Computed properties of Mg7SnO8 (R-3m)

Mg7SnO8 was derived from Mg7ZnO8 (R-3m; itself made from MgO by substitution) by replacing Zn by Sn.

VASP relaxed the cell in r2SCAN, with PBE PAW potentials (O, Mg, Sn_d), a 520 eV cutoff, Gaussian smearing of 0.1 eV. That geometry also served for the hybrid HSE06 (VASP). A copy was also relaxed with PBEsol (VASP).

Computing times, on virtual CPUs of a shared Intel Xeon server
Method | k-points | One run
r2SCAN (VASP) | 12×12×12 | 8.3 min on 16 CPUs
PBEsol (VASP) | 12×12×12 | 2.4 min on 12 CPUs
mBJ (VASP) | 12×12×12 | 15 min on 8 CPUs
LMBJ (VASP) | 12×12×12 | 17 min on 8 CPUs
HSE06 (VASP) | 5×5×5 | 57 min on 16 CPUs
One run is the wall time to compute the 16-atom cell from scratch, at fixed geometry with those k-points, plus any analysis of its bands, orbitals and charges, which differs between methods. Semilocal runs correct the energies, forces and stresses of HSE06 (VASP) for a coarse k-mesh, and a single run's time leaves them out.

A machine-learned potential finds that this structure, once disturbed, distorts and gains at least 63 meV per atom. The HSE06 k-mesh is coarse, which can put its gap about 0.1 eV off.

data_Mg7SnO8
_symmetry_space_group_name_H-M 'R-3m'
_symmetry_Int_Tables_number 166
_cell_length_a 3.009
_cell_length_b 3.009
_cell_length_c 60.991
_cell_angle_alpha 90
_cell_angle_beta 90
_cell_angle_gamma 120
loop_
_atom_site_label
_atom_site_fract_x
_atom_site_fract_y
_atom_site_fract_z
O1 0 0 0.4407
O2 0 0 0.1864
O3 0 0 0.0679
O4 0 0 0.3041
Mg1 0 0 0.2457
Mg2 0 0 0.1272
Mg3 0 0 0.5
Mg4 0 0 0.3814
Sn1 0 0 0

Mg has 6 O at 2.08 to 2.12 Å; Sn has 6 O at 2.49 Å.

Property | r2SCAN | HSE06 | PBEsol
Band gap (eV) | 0.35 | 0.66 | 0.47
Formation energy (eV/atom) | −2.702 | n/a | −2.536
Volume per atom (Å³) | 9.96 | n/a | 10.05
Harmonic-mean electron mass (m_e) | 0.633 | 0.570 | 0.761
Harmonic-mean hole mass (m_e) | 0.99 | 0.95 | 1.35

In r2SCAN the gap is indirect; the valence edge is mainly Sn s and O p; the conduction edge is mainly O p and Sn p.

At 0 K, the machine-learned potential MACE-MPA-0 finds it unstable, with imaginary vibration at the zone centre (down to 69i cm⁻¹).